Relaxed structures: Mg2CdZn3O6

The amount of Ga in Mg2CdZn3O6 was varied, by putting it in place of one Zn atom (site 3 of 3) in cells of 36 and 24 atoms. In each cell the atoms and the lattice relaxed.

Mg2CdZn3O6 (Cm), relaxed in PBEsol (VASP):
{"group": "Cm", "cell": {"a": 11.97, "b": 3.308, "c": 7.828, "beta": 104.42}, "sites": [["Cd", "2a", 0.0613, 0, 0.6123], ["Mg", "2a", 0.3858, 0, 0.2778], ["Mg", "2a", 0.4367, 0, 0.8963], ["O", "2a", 0.0133, 0.5, 0.154], ["O", "2a", 0.069, 0.5, 0.7924], ["O", "2a", 0.1951, 0, 0.4679], ["O", "2a", 0.2399, 0, 0.0927], ["O", "2a", 0.3454, 0.5, 0.8154], ["O", "2a", 0.3987, 0.5, 0.4135], ["Zn", "2a", 0.1098, 0, 0.213], ["Zn", "2a", 0.2224, 0.5, 0.9496], ["Zn", "2a", 0.2833, 0.5, 0.5544]]}

Ga substituting for Zn (site 3 of 3) in Mg2CdZn3O6 (Cm), 11.1% Ga, relaxed in PBEsol (VASP):
36
Lattice="-6.0263 -4.9557 -0.0033 6.0263 -4.9557 0.0033 -1.9771 0 7.5761" pbc="T T T"
Zn 3.279 -6.608 0.397
Zn -2.787 -4.955 0.384
Zn 3.239 -3.305 0.387
Mg 0.553 -8.267 0.782
Mg 0.553 -4.948 0.782
Mg 0.564 -1.652 0.786
O -4.528 -4.948 1.391
O 1.498 -3.311 1.394
O 1.504 -6.608 1.518
O -1.233 -8.255 1.551
O -1.233 -4.961 1.551
O -1.226 -1.652 1.578
Cd -1.542 -6.608 2.919
Cd 4.546 -4.939 2.939
Cd -1.48 -3.32 2.936
Ga 1.74 -6.608 3.407
Zn -4.302 -4.966 3.365
Zn 1.724 -3.294 3.369
O -3.407 -6.608 4.034
O 2.589 -5.035 4.003
O -3.437 -3.224 3.999
O 0.14 -6.608 4.386
O -5.949 -4.948 4.443
O 0.078 -3.311 4.447
Mg -0.061 -8.263 5.477
Mg -0.061 -4.952 5.477
Mg -0.059 -1.652 5.472
Zn -2.914 -6.608 5.973
Zn 3.141 -4.958 5.988
Zn -2.885 -3.302 5.985
O -1.829 -8.251 6.398
O -1.829 -4.964 6.398
O -1.834 -1.652 6.405
O -4.701 -6.608 6.871
O 1.33 -4.97 6.871
O -4.697 -3.289 6.868

Ga substituting for Zn (site 3 of 3) in Mg2CdZn3O6 (Cm), 16.7% Ga, relaxed in PBEsol (VASP):
24
Lattice="-6.0458 1.6496 -0.0035 0.0008 6.6015 0.0012 1.9833 3.2996 -7.5722" pbc="T T T"
Zn -0.778 4.949 -7.179
Zn -0.807 8.251 -7.179
Mg -3.505 6.608 -6.794
Mg -3.498 9.892 -6.792
O -2.556 8.249 -6.19
O -2.554 4.95 -6.061
O 0.758 4.947 -6.007
O 0.757 8.253 -6.033
Cd 0.46 3.285 -4.648
Cd 0.488 6.615 -4.639
Ga -2.317 4.952 -4.168
Zn -2.337 8.249 -4.219
O -1.474 3.37 -3.562
O -1.472 6.53 -3.571
O -3.917 4.951 -3.18
O -3.976 8.253 -3.142
Mg -4.128 3.29 -2.104
Mg -4.122 6.612 -2.104
Zn -0.929 3.307 -1.58
Zn -0.922 6.594 -1.594
O 0.142 1.649 -1.182
O 0.158 4.95 -1.172
O -2.74 3.294 -0.705
O -2.732 6.609 -0.708
